KTiZr2O6 (Amm2)

This crystal was derived from NaLaHf2O6 (Amm2; itself made from BaTiO3 by substitution) by replacing Na by K, then replacing La by Ti, then replacing Hf by Zr.

Method
The geometry is from PBEsol (VASP, 520 eV cutoff) under symmetry constraints. Values from the machine-learned potential SevenNet-0 follow a separate relaxation.

Computing times, on virtual CPUs of a shared server
Method | k-points | One run
PBEsol (VASP) | 4×7×7 | 3.5 min on 2 CPUs
SevenNet-0 | n/a | under 1 s on 1 CPU
One run is the wall time to compute the 10-atom cell from scratch, at fixed geometry with those k-points, plus any analysis of its bands, orbitals and charges, which differs between methods.

A machine-learned potential finds that this structure, once disturbed, distorts and gains at least 95 meV per atom. PBEsol often misses the gap of magnetic compounds like this one. The density of states is a broadened average over interpolated bands, and can be 20% or more from the value at the Fermi level itself. The spins were started parallel, and another order may lie lower.

Structure
{"space_group": "Amm2 (No. 38)", "abc_angstrom": [8.193, 5.653, 6.007], "angles": [90, 90, 90], "sites": [["O", "8f", 0.2912, 0.2232, 0.2075], ["O", "2a", 0, 0, 0.4957], ["O", "2b", 0.5, 0, 0.4574], ["K", "2a", 0, 0, 0.0171], ["Ti", "2b", 0.5, 0, 0.1521], ["Zr", "4c", 0.2498, 0, 0.5037]]}

Stability
At 0 K, SevenNet-0 finds it unstable, with imaginary vibration at the zone centre (down to 134i cm⁻¹).

Properties
Property | Method and value
Formation energy (eV/atom) | PBEsol gives −2.889, SevenNet-0 gives −2.806
Spin moment per atom (μB) | PBEsol gives 0.10
Volume per atom (Å³) | PBEsol gives 13.91, SevenNet-0 gives 14.52
Density of states at E_F (states/eV per atom) | PBEsol gives 0.45

It has no band gap in PBEsol, and the states at the Fermi level are mainly Ti d.